Computed properties of Sn6Te2Se3 (C2)

Sn6Te2Se3 was modelled from Pb6Se5 (C2/m) by replacing Pb by Sn, then replacing 40% of the Se by Te in an ordered pattern.

How was it computed?
The geometry is from r2SCAN (VASP, 450 eV cutoff) under symmetry constraints. Values from PBEsol (GPAW) and the machine-learned potential PET-OMAD-S follow a separate relaxation.

Computing times, on virtual CPUs of a shared Intel Xeon server
Method | k-points | One run
r2SCAN (VASP) | 6×6×5 | not given
r2SCAN (GPAW) | 6×6×5 | 7.4 min on 8 CPUs
PBEsol (GPAW) | 6×6×5 | 3.1 min on 8 CPUs
MS0 (VASP) | 6×6×5 | not given
PET-OMAD-S | n/a | under 1 s on 1 CPU
One run is the wall time to compute the 11-atom cell from scratch, at fixed geometry with those k-points, plus any analysis of its bands, orbitals and charges, which differs between methods.

The density of states is a broadened average over interpolated bands, and can be 20% or more from the value at the Fermi level itself.

What does the calculation predict?
Formation energy (eV/atom): r2SCAN gives −0.193, PBEsol gives −0.248, PET-OMAD-S gives −0.269
Volume per atom (Å³): r2SCAN gives 29.36, PBEsol gives 27.65, PET-OMAD-S gives 27.72
Bulk modulus (GPa): PET-OMAD-S gives 39
Density of states within 0.4 eV of E_F (states/eV per atom): r2SCAN gives 0.37, PBEsol gives 0.38

It has no band gap in r2SCAN, and the states at the Fermi level are mainly Sn p.

What is known of its stability?
At 0 K, PET-OMAD-S finds no imaginary vibration at the zone centre.

Where are the atoms?
The crystal is monoclinic, C2 (No. 5), with a = 6.998 Å, b = 13.702 Å, c = 7.333 Å, β = 113.3°. Its sites are Te 2a (0, 0.9958, 0), 2b (0, 0.8491, 1/2); Se 2a (0, 0.2897, 0), 2a (0, 0.7033, 0), 2b (0, 0.1452, 1/2); Sn 4c (0.213, 0.5102, 0.241), 4c (0.200, 0.3390, 0.735), 4c (0.287, 0.1593, 0.263).